Relaxed structures: GaAlO3

Biaxial strain was applied to GaAlO3 in the (0001) plane. Positive strain is tensile. The atoms and the rest of the lattice relaxed, so that the only stress is the imposed one.

GaAlO3 (R3m), relaxed in TPSS (VASP):
{"group": "R3m", "cell": {"a": 3.101, "c": 35.412}, "sites": [["Al", "3a", 0, 0, 0.1545], ["Al", "3a", 0, 0, 0.9023], ["Ga", "3a", 0, 0, 0.4052], ["Ga", "3a", 0, 0, 0.6528], ["O", "3a", 0, 0, 0.0991], ["O", "3a", 0, 0, 0.2084], ["O", "3a", 0, 0, 0.4866], ["O", "3a", 0, 0, 0.5941], ["O", "3a", 0, 0, 0.7097], ["O", "3a", 0, 0, 0.9844]]}

GaAlO3 (R3m), relaxed in PBE+D4 (CP2K):
{"group": "R3m", "cell": {"a": 3.102, "c": 35.38}, "sites": [["Al", "3a", 0, 0, 0.0979], ["Al", "3a", 0, 0, 0.8455], ["Ga", "3a", 0, 0, 0.3473], ["Ga", "3a", 0, 0, 0.5949], ["O", "3a", 0, 0, 0.0156], ["O", "3a", 0, 0, 0.2903], ["O", "3a", 0, 0, 0.406], ["O", "3a", 0, 0, 0.5133], ["O", "3a", 0, 0, 0.7916], ["O", "3a", 0, 0, 0.9007]]}

GaAlO3 (R3m), -2% biaxial strain in the (0001) plane, relaxed in PBEsol (VASP):
{"group": "R3m", "cell": {"a": 3.025, "c": 35.678}, "sites": [["Al", "3a", 0, 0, 0.0977], ["Al", "3a", 0, 0, 0.8453], ["Ga", "3a", 0, 0, 0.3469], ["Ga", "3a", 0, 0, 0.595], ["O", "3a", 0, 0, 0.0158], ["O", "3a", 0, 0, 0.2907], ["O", "3a", 0, 0, 0.4057], ["O", "3a", 0, 0, 0.5134], ["O", "3a", 0, 0, 0.7918], ["O", "3a", 0, 0, 0.9008]]}

GaAlO3 (R3m), -2% biaxial strain in the (0001) plane, relaxed in TPSS (VASP):
{"group": "R3m", "cell": {"a": 3.039, "c": 35.905}, "sites": [["Al", "3a", 0, 0, 0.0974], ["Al", "3a", 0, 0, 0.8446], ["Ga", "3a", 0, 0, 0.3459], ["Ga", "3a", 0, 0, 0.5944], ["O", "3a", 0, 0, 0.017], ["O", "3a", 0, 0, 0.2907], ["O", "3a", 0, 0, 0.4062], ["O", "3a", 0, 0, 0.5139], ["O", "3a", 0, 0, 0.7921], ["O", "3a", 0, 0, 0.9009]]}

GaAlO3 (R3m), -2% biaxial strain in the (0001) plane, relaxed in PBE+D4 (CP2K):
{"group": "R3m", "cell": {"a": 3.039, "c": 35.805}, "sites": [["Al", "3a", 0, 0, 0.1551], ["Al", "3a", 0, 0, 0.9023], ["Ga", "3a", 0, 0, 0.4054], ["Ga", "3a", 0, 0, 0.6534], ["O", "3a", 0, 0, 0.0995], ["O", "3a", 0, 0, 0.2081], ["O", "3a", 0, 0, 0.4865], ["O", "3a", 0, 0, 0.594], ["O", "3a", 0, 0, 0.7093], ["O", "3a", 0, 0, 0.9834]]}

GaAlO3 (R3m), -1% biaxial strain in the (0001) plane, relaxed in PBEsol (VASP):
{"group": "R3m", "cell": {"a": 3.056, "c": 35.467}, "sites": [["Al", "3a", 0, 0, 0.1544], ["Al", "3a", 0, 0, 0.9022], ["Ga", "3a", 0, 0, 0.4049], ["Ga", "3a", 0, 0, 0.6528], ["O", "3a", 0, 0, 0.0991], ["O", "3a", 0, 0, 0.2084], ["O", "3a", 0, 0, 0.4868], ["O", "3a", 0, 0, 0.5943], ["O", "3a", 0, 0, 0.7095], ["O", "3a", 0, 0, 0.9846]]}

GaAlO3 (R3m), -1% biaxial strain in the (0001) plane, relaxed in TPSS (VASP):
{"group": "R3m", "cell": {"a": 3.07, "c": 35.622}, "sites": [["Al", "3a", 0, 0, 0.0977], ["Al", "3a", 0, 0, 0.8453], ["Ga", "3a", 0, 0, 0.3469], ["Ga", "3a", 0, 0, 0.5948], ["O", "3a", 0, 0, 0.0159], ["O", "3a", 0, 0, 0.2905], ["O", "3a", 0, 0, 0.4059], ["O", "3a", 0, 0, 0.5134], ["O", "3a", 0, 0, 0.7917], ["O", "3a", 0, 0, 0.9008]]}

GaAlO3 (R3m), -1% biaxial strain in the (0001) plane, relaxed in PBE+D4 (CP2K):
{"group": "R3m", "cell": {"a": 3.07, "c": 35.592}, "sites": [["Al", "3a", 0, 0, 0.0978], ["Al", "3a", 0, 0, 0.8452], ["Ga", "3a", 0, 0, 0.3469], ["Ga", "3a", 0, 0, 0.5947], ["O", "3a", 0, 0, 0.0161], ["O", "3a", 0, 0, 0.2905], ["O", "3a", 0, 0, 0.406], ["O", "3a", 0, 0, 0.5134], ["O", "3a", 0, 0, 0.7918], ["O", "3a", 0, 0, 0.9006]]}

GaAlO3 (R3m), +1% biaxial strain in the (0001) plane, relaxed in PBEsol (VASP):
{"group": "R3m", "cell": {"a": 3.118, "c": 35.058}, "sites": [["Al", "3a", 0, 0, 0.0976], ["Al", "3a", 0, 0, 0.8457], ["Ga", "3a", 0, 0, 0.3474], ["Ga", "3a", 0, 0, 0.595], ["O", "3a", 0, 0, 0.0154], ["O", "3a", 0, 0, 0.2902], ["O", "3a", 0, 0, 0.4058], ["O", "3a", 0, 0, 0.5133], ["O", "3a", 0, 0, 0.7914], ["O", "3a", 0, 0, 0.9012]]}

GaAlO3 (R3m), +1% biaxial strain in the (0001) plane, relaxed in TPSS (VASP):
{"group": "R3m", "cell": {"a": 3.132, "c": 35.201}, "sites": [["Al", "3a", 0, 0, 0.0977], ["Al", "3a", 0, 0, 0.8456], ["Ga", "3a", 0, 0, 0.3472], ["Ga", "3a", 0, 0, 0.5948], ["O", "3a", 0, 0, 0.0156], ["O", "3a", 0, 0, 0.2902], ["O", "3a", 0, 0, 0.406], ["O", "3a", 0, 0, 0.5134], ["O", "3a", 0, 0, 0.7915], ["O", "3a", 0, 0, 0.9011]]}

GaAlO3 (R3m), +1% biaxial strain in the (0001) plane, relaxed in PBE+D4 (CP2K):
{"group": "R3m", "cell": {"a": 3.132, "c": 35.19}, "sites": [["Al", "3a", 0, 0, 0.1544], ["Al", "3a", 0, 0, 0.9022], ["Ga", "3a", 0, 0, 0.4052], ["Ga", "3a", 0, 0, 0.6527], ["O", "3a", 0, 0, 0.0991], ["O", "3a", 0, 0, 0.2085], ["O", "3a", 0, 0, 0.4867], ["O", "3a", 0, 0, 0.5939], ["O", "3a", 0, 0, 0.7098], ["O", "3a", 0, 0, 0.9844]]}

GaAlO3 (R3m), +2% biaxial strain in the (0001) plane, relaxed in PBEsol (VASP):
{"group": "R3m", "cell": {"a": 3.149, "c": 34.843}, "sites": [["Al", "3a", 0, 0, 0.0975], ["Al", "3a", 0, 0, 0.8458], ["Ga", "3a", 0, 0, 0.3474], ["Ga", "3a", 0, 0, 0.595], ["O", "3a", 0, 0, 0.0154], ["O", "3a", 0, 0, 0.2901], ["O", "3a", 0, 0, 0.4059], ["O", "3a", 0, 0, 0.5134], ["O", "3a", 0, 0, 0.7912], ["O", "3a", 0, 0, 0.9013]]}

GaAlO3 (R3m), +2% biaxial strain in the (0001) plane, relaxed in TPSS (VASP):
{"group": "R3m", "cell": {"a": 3.163, "c": 34.982}, "sites": [["Al", "3a", 0, 0, 0.1543], ["Al", "3a", 0, 0, 0.9024], ["Ga", "3a", 0, 0, 0.4053], ["Ga", "3a", 0, 0, 0.6528], ["O", "3a", 0, 0, 0.0988], ["O", "3a", 0, 0, 0.2086], ["O", "3a", 0, 0, 0.4865], ["O", "3a", 0, 0, 0.5939], ["O", "3a", 0, 0, 0.71], ["O", "3a", 0, 0, 0.9844]]}

GaAlO3 (R3m), +2% biaxial strain in the (0001) plane, relaxed in PBE+D4 (CP2K):
{"group": "R3m", "cell": {"a": 3.163, "c": 34.985}, "sites": [["Al", "3a", 0, 0, 0.1543], ["Al", "3a", 0, 0, 0.9023], ["Ga", "3a", 0, 0, 0.4053], ["Ga", "3a", 0, 0, 0.6527], ["O", "3a", 0, 0, 0.099], ["O", "3a", 0, 0, 0.2086], ["O", "3a", 0, 0, 0.4865], ["O", "3a", 0, 0, 0.5938], ["O", "3a", 0, 0, 0.71], ["O", "3a", 0, 0, 0.9844]]}

GaAlO3 (R3m), +2% biaxial strain in the (0001) plane, other dimensions held, relaxed in PBEsol (VASP):
{"group": "R3m", "cell": {"a": 3.149, "c": 35.266}, "sites": [["Al", "3a", 0, 0, 0.0976], ["Al", "3a", 0, 0, 0.8457], ["Ga", "3a", 0, 0, 0.3473], ["Ga", "3a", 0, 0, 0.595], ["O", "3a", 0, 0, 0.0154], ["O", "3a", 0, 0, 0.2901], ["O", "3a", 0, 0, 0.4059], ["O", "3a", 0, 0, 0.5133], ["O", "3a", 0, 0, 0.7913], ["O", "3a", 0, 0, 0.9012]]}

GaAlO3 (R3m), +2% biaxial strain in the (0001) plane, other dimensions held, relaxed in TPSS (VASP):
{"group": "R3m", "cell": {"a": 3.163, "c": 35.414}, "sites": [["Al", "3a", 0, 0, 0.1544], ["Al", "3a", 0, 0, 0.9023], ["Ga", "3a", 0, 0, 0.4053], ["Ga", "3a", 0, 0, 0.6528], ["O", "3a", 0, 0, 0.0989], ["O", "3a", 0, 0, 0.2085], ["O", "3a", 0, 0, 0.4865], ["O", "3a", 0, 0, 0.5939], ["O", "3a", 0, 0, 0.7099], ["O", "3a", 0, 0, 0.9844]]}

GaAlO3 (R3m), +2% biaxial strain in the (0001) plane, other dimensions held, relaxed in PBE+D4 (CP2K):
{"group": "R3m", "cell": {"a": 3.163, "c": 35.39}, "sites": [["Al", "3a", 0, 0, 0.1544], ["Al", "3a", 0, 0, 0.9023], ["Ga", "3a", 0, 0, 0.4053], ["Ga", "3a", 0, 0, 0.6527], ["O", "3a", 0, 0, 0.0991], ["O", "3a", 0, 0, 0.2085], ["O", "3a", 0, 0, 0.4866], ["O", "3a", 0, 0, 0.5939], ["O", "3a", 0, 0, 0.7099], ["O", "3a", 0, 0, 0.9844]]}
